Computed properties of Sc6GaN7 (R-3m)

Sc6GaN7 was built from Sc6InN7 (R-3m; itself made from ScN by substitution) by replacing In by Ga.

How was it computed?
The geometry is from PBE (Quantum ESPRESSO, 50 Ry cutoff) under symmetry constraints. Single-point runs followed with r2SCAN (VASP). Values from the machine-learned potential PET-OMAD-S+D3(BJ) follow a separate relaxation.

Computing times, on virtual CPUs of a shared server
Method | k-points | One run
PBE (Quantum ESPRESSO) | 9×9×9 | 7.2 min on 16 CPUs
r2SCAN (VASP) | 9×9×9 | not given
PET-OMAD-S+D3(BJ) | n/a | under 1 s on 1 CPU
One run is the wall time to compute the 14-atom cell from scratch, at fixed geometry with those k-points, plus any analysis of its bands, orbitals and charges, which differs between methods.

What does the calculation predict?
Band gap (eV): PBE gives 0.25, r2SCAN gives 0.61
Formation energy (eV/atom): PBE gives −1.639, PET-OMAD-S+D3(BJ) gives −1.954
Volume per atom (Å³): PBE gives 11.23, PET-OMAD-S+D3(BJ) gives 10.60
Bulk modulus (GPa): PET-OMAD-S+D3(BJ) gives 216

What is known of its stability?
At 0 K, PET-OMAD-S+D3(BJ) finds no imaginary vibration in a supercell of 56 atoms.

Where are the atoms?
The crystal is trigonal (R-3m). Its primitive cell in POSCAR format:
Sc6GaN7
1.0
3.1762 0 0
1.5881 -2.7507 0
-1.5881 0.9169 -17.9926
N Sc Ga
7 6 1
Direct
0.3555 0.3555 0.0665
0.07 0.07 0.21
0.785 0.785 0.355
0.5 0.5 0.5
0.215 0.215 0.645
0.93 0.93 0.79
0.6445 0.6445 0.9335
0.7124 0.7124 0.1372
0.4275 0.4275 0.2825
0.1425 0.1425 0.4275
0.8575 0.8575 0.5725
0.5725 0.5725 0.7175
0.2876 0.2876 0.8628
0 0 0

Sc has 6 N at 2.23 to 2.25 Å; Ga has 6 N at 2.19 Å.